Relaxed structures: Zr2CS

Films of Zr2CS with (11-20) faces were cut to different thicknesses. Each has the bulk's composition, and bare surfaces. The in-plane lattice was held at the bulk's, and all atoms relaxed.

The (11-20) surface of Zr2CS (P63/mmc), 5.1 Å film, relaxed in PBEsol (Quantum ESPRESSO):
24
Lattice="12.0998 0 0 0 5.8647 0 0 0 16.3885" pbc="T T F"
S 3.025 0.776 6.285
S 9.075 5.089 6.285
Zr 7.242 1.097 6.646
Zr 10.907 1.097 6.646
C 0 2.932 6.631
C 6.05 2.932 6.631
Zr 1.192 4.768 6.646
Zr 4.857 4.768 6.646
C 0 0 8.194
C 6.05 0 8.194
Zr 1.309 1.905 8.194
Zr 4.741 1.905 8.194
S 9.075 1.968 8.194
S 3.025 3.896 8.194
Zr 7.359 3.96 8.194
Zr 10.791 3.96 8.194
Zr 7.242 1.097 9.742
Zr 10.907 1.097 9.742
Zr 1.192 4.768 9.742
Zr 4.857 4.768 9.742
C 0 2.932 9.758
C 6.05 2.932 9.758
S 3.025 0.776 10.104
S 9.075 5.089 10.104

The (11-20) surface of Zr2CS (P63/mmc), 6.8 Å film, relaxed in PBEsol (Quantum ESPRESSO):
32
Lattice="12.0998 0 0 0 5.8647 0 0 0 18.0827" pbc="T T F"
S 3.025 0.788 6.316
S 9.075 5.076 6.316
C 0 2.932 6.642
C 6.05 2.932 6.642
Zr 7.266 1.097 6.678
Zr 10.884 1.097 6.678
Zr 1.216 4.768 6.678
Zr 4.834 4.768 6.678
C 0 0 8.176
C 6.05 0 8.176
Zr 1.268 1.922 8.178
Zr 4.782 1.922 8.178
S 9.075 1.982 8.182
S 3.025 3.882 8.182
Zr 7.318 3.943 8.178
Zr 10.831 3.943 8.178
S 3.025 0.95 9.901
Zr 7.318 1.011 9.905
Zr 10.831 1.011 9.905
C 0 2.932 9.907
C 6.05 2.932 9.907
Zr 1.268 4.854 9.905
Zr 4.782 4.854 9.905
S 9.075 4.915 9.901
C 0 0 11.441
C 6.05 0 11.441
Zr 1.216 1.835 11.405
Zr 4.834 1.835 11.405
Zr 7.266 4.03 11.405
Zr 10.884 4.03 11.405
S 9.075 2.144 11.767
S 3.025 3.721 11.767

The (11-20) surface of Zr2CS (P63/mmc), 8.5 Å film, relaxed in PBEsol (Quantum ESPRESSO):
40
Lattice="12.0998 0 0 0 5.8647 0 0 0 19.7769" pbc="T T F"
S 3.025 0.803 6.317
S 9.075 5.062 6.317
Zr 7.27 1.091 6.675
Zr 10.879 1.091 6.675
C 0 2.932 6.658
C 6.05 2.932 6.658
Zr 1.221 4.774 6.675
Zr 4.829 4.774 6.675
C 0 0 8.169
C 6.05 0 8.169
Zr 1.274 1.922 8.16
Zr 4.776 1.922 8.16
S 9.075 1.969 8.186
S 3.025 3.896 8.186
Zr 7.324 3.943 8.16
Zr 10.826 3.943 8.16
S 3.025 0.943 9.888
Zr 7.265 1.004 9.888
Zr 10.885 1.004 9.888
C 0 2.932 9.888
C 6.05 2.932 9.888
Zr 1.215 4.861 9.888
Zr 4.835 4.861 9.888
S 9.075 4.922 9.888
C 0 0 11.608
C 6.05 0 11.608
Zr 1.274 1.922 11.617
Zr 4.776 1.922 11.617
S 9.075 1.969 11.591
S 3.025 3.896 11.591
Zr 7.324 3.943 11.617
Zr 10.826 3.943 11.617
Zr 7.27 1.091 13.102
Zr 10.879 1.091 13.102
C 0 2.932 13.119
C 6.05 2.932 13.119
Zr 1.221 4.774 13.102
Zr 4.829 4.774 13.102
S 3.025 0.803 13.46
S 9.075 5.062 13.46
